Relaxed structures: CoNiGeSi

Films of CoNiGeSi with (010) faces were cut to different thicknesses. Each has the bulk's composition, and bare surfaces. Indices refer to the conventional cell of the ordered crystal (Pmc21). The in-plane lattice was held at the bulk's, and all atoms relaxed.

The (010) surface of CoNiGeSi (Pmc21), 5.8 Å film, relaxed in PBEsol (GPAW):
8
Lattice="5.2355 0 0 0 3.232 0 0 0 18.0876" pbc="T T F"
Ni 5.162 1.616 6.796
Ge 3.558 0 7.121
Si 1.661 1.616 8.171
Co 0.089 0 8.732
Co 2.707 0 9.356
Si 4.279 1.616 9.916
Ge 0.941 0 10.967
Ni 2.545 1.616 11.292

The (010) surface of CoNiGeSi (Pmc21), 11.6 Å film, relaxed in PBEsol (GPAW):
16
Lattice="5.2355 0 0 0 3.232 0 0 0 23.9087" pbc="T T F"
Ni 5.134 1.616 6.788
Ge 3.528 0 7.121
Si 1.61 1.616 8.203
Co 0.039 0 8.733
Co 2.703 0 9.357
Si 4.279 1.616 10.017
Ge 1.002 0 10.922
Ni 2.648 1.616 11.587
Ni 0.03 1.616 12.321
Ge 3.619 0 12.986
Si 1.661 1.616 13.891
Co 0.085 0 14.551
Co 2.657 0 15.176
Si 4.227 1.616 15.705
Ge 0.91 0 16.788
Ni 2.516 1.616 17.121

The (010) surface of CoNiGeSi (Pmc21), 17.5 Å film, relaxed in PBEsol (GPAW):
24
Lattice="5.2355 0 0 0 3.232 0 0 0 29.7298" pbc="T T F"
Ni 5.121 1.616 6.791
Ge 3.515 0 7.122
Si 1.594 1.616 8.211
Co 0.026 0 8.734
Co 2.694 0 9.358
Si 4.272 1.616 10.029
Ge 0.994 0 10.927
Ni 2.637 1.616 11.588
Ni 0.02 1.616 12.322
Ge 3.604 0 12.993
Si 1.638 1.616 13.923
Co 0.062 0 14.55
Co 2.68 0 15.18
Si 4.256 1.616 15.806
Ge 0.987 0 16.736
Ni 2.638 1.616 17.408
Ni 0.019 1.616 18.142
Ge 3.611 0 18.802
Si 1.655 1.616 19.701
Co 0.076 0 20.372
Co 2.644 0 20.996
Si 4.212 1.616 21.518
Ge 0.898 0 22.608
Ni 2.503 1.616 22.939
